Relaxed structures: Ag5In

In Ag5In, every Ag atom was replaced by Cu, Pd or Au. Each began in the structure of Ag5In, and the atoms and the lattice relaxed within its symmetry.

Ag5In (Pmm2), relaxed in LDA (SIESTA):
{"group": "Pmm2", "cell": {"a": 2.983, "b": 4.648, "c": 14.728}, "sites": [["Ag", "1a", 0, 0, 0.1133], ["Ag", "1a", 0, 0, 0.4401], ["Ag", "1a", 0, 0, 0.7677], ["Ag", "1b", 0, 0.5, 0.2375], ["Ag", "1b", 0, 0.5, 0.5557], ["Ag", "1c", 0.5, 0, 0.2782], ["Ag", "1c", 0.5, 0, 0.6031], ["Ag", "1c", 0.5, 0, 0.942], ["Ag", "1d", 0.5, 0.5, 0.3966], ["Ag", "1d", 0.5, 0.5, 0.7141], ["In", "1b", 0, 0.5, 0.8805], ["In", "1d", 0.5, 0.5, 0.0712]]}

Cu5In (Pmm2), relaxed in PBEsol (VASP):
{"group": "Pmm2", "cell": {"a": 2.981, "b": 4.073, "c": 13.026}, "sites": [["Cu", "1a", 0, 0, 0.1251], ["Cu", "1a", 0, 0, 0.4263], ["Cu", "1a", 0, 0, 0.734], ["Cu", "1b", 0, 0.5, 0.2651], ["Cu", "1b", 0, 0.5, 0.5602], ["Cu", "1c", 0.5, 0, 0.2782], ["Cu", "1c", 0.5, 0, 0.5783], ["Cu", "1c", 0.5, 0, 0.9503], ["Cu", "1d", 0.5, 0.5, 0.4141], ["Cu", "1d", 0.5, 0.5, 0.7045], ["In", "1b", 0, 0.5, 0.8735], ["In", "1d", 0.5, 0.5, 0.0903]]}

Cu5In (Pmm2), relaxed in LDA (SIESTA):
{"group": "Pmm2", "cell": {"a": 2.905, "b": 4.048, "c": 12.921}, "sites": [["Cu", "1a", 0, 0, 0.1263], ["Cu", "1a", 0, 0, 0.427], ["Cu", "1a", 0, 0, 0.7345], ["Cu", "1b", 0, 0.5, 0.2656], ["Cu", "1b", 0, 0.5, 0.5596], ["Cu", "1c", 0.5, 0, 0.279], ["Cu", "1c", 0.5, 0, 0.5788], ["Cu", "1c", 0.5, 0, 0.9497], ["Cu", "1d", 0.5, 0.5, 0.414], ["Cu", "1d", 0.5, 0.5, 0.7032], ["In", "1b", 0, 0.5, 0.8734], ["In", "1d", 0.5, 0.5, 0.0888]]}

Pd5In (Pmm2), relaxed in LDA (SIESTA):
{"group": "Pmm2", "cell": {"a": 2.993, "b": 4.365, "c": 13.88}, "sites": [["In", "1b", 0, 0.5, 0.8797], ["In", "1d", 0.5, 0.5, 0.0809], ["Pd", "1a", 0, 0, 0.1115], ["Pd", "1a", 0, 0, 0.4313], ["Pd", "1a", 0, 0, 0.7581], ["Pd", "1b", 0, 0.5, 0.2463], ["Pd", "1b", 0, 0.5, 0.5628], ["Pd", "1c", 0.5, 0, 0.2716], ["Pd", "1c", 0.5, 0, 0.5937], ["Pd", "1c", 0.5, 0, 0.9393], ["Pd", "1d", 0.5, 0.5, 0.4056], ["Pd", "1d", 0.5, 0.5, 0.7194]]}

Au5In (Pmm2), unstable to distortion according to a learned potential, relaxed in LDA (SIESTA):
{"group": "Pmm2", "cell": {"a": 3.044, "b": 4.686, "c": 14.737}, "sites": [["Au", "1a", 0, 0, 0.1105], ["Au", "1a", 0, 0, 0.4383], ["Au", "1a", 0, 0, 0.7685], ["Au", "1b", 0, 0.5, 0.237], ["Au", "1b", 0, 0.5, 0.5569], ["Au", "1c", 0.5, 0, 0.2758], ["Au", "1c", 0.5, 0, 0.6022], ["Au", "1c", 0.5, 0, 0.9415], ["Au", "1d", 0.5, 0.5, 0.3977], ["Au", "1d", 0.5, 0.5, 0.7169], ["In", "1b", 0, 0.5, 0.8817], ["In", "1d", 0.5, 0.5, 0.0729]]}

Pd5In (Pmm2), held on the lattice of Ag5In, relaxed in PBEsol (VASP):
{"group": "Pmm2", "cell": {"a": 3.019, "b": 4.688, "c": 14.876}, "sites": [["In", "1b", 0, 0.5, 0.8688], ["In", "1d", 0.5, 0.5, 0.0891], ["Pd", "1a", 0, 0, 0.1161], ["Pd", "1a", 0, 0, 0.4351], ["Pd", "1a", 0, 0, 0.7593], ["Pd", "1b", 0, 0.5, 0.2478], ["Pd", "1b", 0, 0.5, 0.5569], ["Pd", "1c", 0.5, 0, 0.2764], ["Pd", "1c", 0.5, 0, 0.5964], ["Pd", "1c", 0.5, 0, 0.9393], ["Pd", "1d", 0.5, 0.5, 0.4036], ["Pd", "1d", 0.5, 0.5, 0.7112]]}

Pd5In (Pmm2), held on the lattice of Ag5In, relaxed in LDA (SIESTA):
{"group": "Pmm2", "cell": {"a": 2.982, "b": 4.648, "c": 14.732}, "sites": [["In", "1b", 0, 0.5, 0.8698], ["In", "1d", 0.5, 0.5, 0.0899], ["Pd", "1a", 0, 0, 0.1162], ["Pd", "1a", 0, 0, 0.4323], ["Pd", "1a", 0, 0, 0.7554], ["Pd", "1b", 0, 0.5, 0.2513], ["Pd", "1b", 0, 0.5, 0.5589], ["Pd", "1c", 0.5, 0, 0.275], ["Pd", "1c", 0.5, 0, 0.5929], ["Pd", "1c", 0.5, 0, 0.9402], ["Pd", "1d", 0.5, 0.5, 0.4066], ["Pd", "1d", 0.5, 0.5, 0.7115]]}
